CsLi3F4 (Pm-3m)

CsLi3F4 was built from LiF (Fm-3m) by replacing 25% of the Li by Cs in an ordered pattern.

Method
Structure relaxed by PBEsol in the program VASP. Also run on that structure: the hybrid HSE06@PBE (GPAW) and r2SCAN+D4 (VASP). Relaxed separately: the machine-learned potential PET-OMAD-S.

Computing times, on virtual CPUs of a shared server
Method | k-points | One run
PBEsol (VASP) | 7×7×7 | not given
r2SCAN+D4 (VASP) | 7×7×7 | not given
HSE06@PBE (GPAW) | 4×4×4 | 63 s on 2 CPUs
PET-OMAD-S | n/a | under 1 s on 1 CPU
One run is the wall time to compute the 8-atom cell from scratch, at fixed geometry with those k-points, plus any analysis of its bands, orbitals and charges, which differs between methods.

A machine-learned potential finds that this structure, once disturbed, distorts and gains at least 510 meV per atom.

Structure
The crystal is cubic (Pm-3m). Its primitive cell in JSON:
{"lattice_angstrom": [[0.0, 5.0993, 0.0], [0.0, 0.0, 5.0993], [5.0993, 0.0, 0.0]], "species": ["Cs", "Li", "Li", "Li", "F", "F", "F", "F"], "fractional": [[0.0, 0.0, 0.0], [0.0, 0.5, 0.5], [0.5, 0.0, 0.5], [0.5, 0.5, 0.0], [0.5, 0.5, 0.5], [0.5, 0.0, 0.0], [0.0, 0.5, 0.0], [0.0, 0.0, 0.5]]}

Cs has 6 F at 2.55 Å; Li has 6 F at 2.55 Å.

Stability
At 0 K, PBEsol finds it unstable, with imaginary vibration at the zone centre (down to 270i cm⁻¹).

Properties
Band gap (eV): PBEsol gives 3.31, HSE06@PBE gives 5.06, r2SCAN+D4 gives 4.07
Formation energy (eV/atom): PBEsol gives −2.312
Volume per atom (Å³): PBEsol gives 16.57, PET-OMAD-S gives 16.32
Bulk modulus (GPa): PBEsol gives 38, PET-OMAD-S gives 39
Harmonic-mean electron mass (m_e): PBEsol gives 0.622
Long-wavelength refractive index: PBEsol gives 1.48

In PBEsol the gap is direct in this ordered cell; the valence edge is mainly F p and Cs p.